Relaxed structures: MgWO4

In MgWO4, one Mg atom in 4 was replaced by Sr or Y. All runs used one cell of 24 atoms, in which the atoms and the lattice relaxed.

Sr substituting for Mg in MgWO4 (P2/c), 1 in 4, relaxed in HSE06:
24
Lattice="-4.7075 0 -4.9835 4.9769 0 -5.0811 4.8422 -5.8039 -0.0488" pbc="T T T"
Mg 0.189 -1.111 -8.931
W 2.657 -3.96 -8.831
O 3.879 -5.155 -8.368
O 3.694 -2.4 -7.846
O 1.686 -3.582 -7.199
O 1.417 -0.854 -7.249
Sr 5.011 -4.723 -6.339
W 2.552 -1.867 -6.344
O 3.779 -0.726 -5.702
O -1.349 -3.582 -5.382
O -1.08 -0.854 -5.332
O 3.561 -3.319 -5.223
O 6.327 -2.4 -4.833
O 1.491 -2.182 -4.816
O 1.351 -4.969 -4.569
O 6.142 -5.155 -4.311
W 2.522 -3.876 -3.799
Mg 0.147 -1.111 -3.65
O 3.694 -4.969 -3.028
O 3.553 -2.182 -2.781
O 1.483 -3.319 -2.374
O 1.266 -0.726 -1.895
Mg 4.876 -4.758 -1.307
W 2.492 -1.867 -1.254

Sr substituting for Mg in MgWO4 (P2/c), 1 in 4, relaxed in PBEsol:
24
Lattice="-4.7002 0 -4.987 4.9741 0 -5.0894 4.8371 -5.7769 -0.0512" pbc="T T T"
Mg 0.205 -1.083 -8.953
W 2.658 -3.937 -8.842
O 3.892 -5.147 -8.382
O 3.699 -2.392 -7.856
O 1.407 -0.837 -7.264
O 1.681 -3.568 -7.202
Sr 5.008 -4.701 -6.349
W 2.548 -1.857 -6.346
O 3.786 -0.703 -5.713
O -1.338 -3.568 -5.394
O -1.064 -0.837 -5.332
O 3.568 -3.303 -5.233
O 6.318 -2.392 -4.842
O 1.486 -2.176 -4.812
O 1.34 -4.971 -4.575
O 6.125 -5.147 -4.316
W 2.521 -3.863 -3.804
Mg 0.137 -1.083 -3.642
O 3.702 -4.971 -3.033
O 3.557 -2.176 -2.797
O 1.474 -3.303 -2.375
O 1.256 -0.703 -1.895
Mg 4.871 -4.745 -1.311
W 2.495 -1.857 -1.262

Sr substituting for Mg in MgWO4 (P2/c), 1 in 4, relaxed in r2SCAN:
24
Lattice="-4.7012 0 -4.9982 4.9717 0 -5.0975 4.8365 -5.784 -0.0497" pbc="T T T"
Mg 0.203 -1.086 -8.967
W 2.655 -3.948 -8.859
O 3.882 -5.153 -8.395
O 3.699 -2.393 -7.864
O 1.414 -0.836 -7.282
O 1.677 -3.575 -7.218
Sr 5.006 -4.697 -6.359
W 2.543 -1.854 -6.358
O 3.779 -0.71 -5.715
O -1.339 -3.575 -5.401
O -1.076 -0.836 -5.338
O 3.559 -3.307 -5.23
O 6.312 -2.393 -4.855
O 1.475 -2.173 -4.833
O 1.341 -4.979 -4.586
O 6.129 -5.153 -4.324
W 2.52 -3.88 -3.811
Mg 0.135 -1.086 -3.653
O 3.698 -4.979 -3.035
O 3.564 -2.173 -2.789
O 1.48 -3.307 -2.391
O 1.26 -0.71 -1.906
Mg 4.87 -4.755 -1.312
W 2.497 -1.854 -1.263

Y substituting for Mg in MgWO4 (P2/c), 1 in 4, spin-polarized, relaxed in HSE06:
24
Lattice="-4.6454 0 -4.9371 4.9532 0 -5.0719 4.7993 -5.7216 -0.0674" pbc="T T T"
Mg 0.222 -1.037 -8.852
W 2.669 -3.886 -8.792
O 3.927 -5.11 -8.208
O 3.673 -2.312 -7.801
O 1.626 -3.473 -7.169
O 1.374 -0.723 -7.115
Y 4.992 -4.63 -6.323
W 2.525 -1.84 -6.314
O 3.771 -0.739 -5.644
O -0.989 -0.723 -5.397
O -1.241 -3.473 -5.342
O 3.575 -3.381 -5.257
O 6.31 -2.312 -4.845
O 1.52 -2.214 -4.755
O 1.346 -4.964 -4.546
O 6.056 -5.11 -4.438
W 2.515 -3.866 -3.787
Mg 0.162 -1.037 -3.659
O 3.684 -4.964 -3.028
O 3.51 -2.214 -2.819
O 1.455 -3.381 -2.317
O 1.26 -0.739 -1.93
Mg 4.838 -4.689 -1.319
W 2.505 -1.84 -1.26

Y substituting for Mg in MgWO4 (P2/c), 1 in 4, spin-polarized, relaxed in PBEsol:
24
Lattice="-4.6464 0 -4.9653 4.9467 0 -5.0937 4.7966 -5.675 -0.0642" pbc="T T T"
Mg 0.251 -1.025 -8.894
W 2.661 -3.823 -8.834
O 3.895 -5.05 -8.235
O 3.668 -2.302 -7.847
O 1.63 -3.46 -7.219
O 1.353 -0.708 -7.146
Y 4.984 -4.602 -6.351
W 2.53 -1.819 -6.308
O 3.792 -0.702 -5.662
O -1.255 -3.46 -5.355
O -0.978 -0.708 -5.428
O 3.566 -3.353 -5.289
O 6.301 -2.302 -4.855
O 1.498 -2.199 -4.757
O 1.316 -4.953 -4.558
O 6.074 -5.05 -4.467
W 2.511 -3.849 -3.804
Mg 0.124 -1.025 -3.679
O 3.706 -4.953 -3.051
O 3.524 -2.199 -2.851
O 1.456 -3.353 -2.32
O 1.229 -0.702 -1.946
Mg 4.834 -4.682 -1.322
W 2.492 -1.819 -1.301

Y substituting for Mg in MgWO4 (P2/c), 1 in 4, spin-polarized, relaxed in r2SCAN:
24
Lattice="-4.6455 0 -4.965 4.9464 0 -5.0941 4.7959 -5.6935 -0.0645" pbc="T T T"
Mg 0.24 -1.027 -8.897
W 2.661 -3.849 -8.834
O 3.902 -5.076 -8.241
O 3.671 -2.308 -7.84
O 1.625 -3.469 -7.212
O 1.361 -0.709 -7.157
Y 4.984 -4.605 -6.351
W 2.52 -1.822 -6.319
O 3.782 -0.714 -5.661
O -1.249 -3.469 -5.362
O -0.985 -0.709 -5.417
O 3.565 -3.363 -5.276
O 6.297 -2.308 -4.863
O 1.495 -2.201 -4.769
O 1.328 -4.964 -4.567
O 6.066 -5.076 -4.462
W 2.511 -3.865 -3.804
Mg 0.136 -1.027 -3.677
O 3.694 -4.964 -3.042
O 3.526 -2.201 -2.84
O 1.456 -3.363 -2.333
O 1.24 -0.714 -1.948
Mg 4.834 -4.698 -1.322
W 2.501 -1.822 -1.29
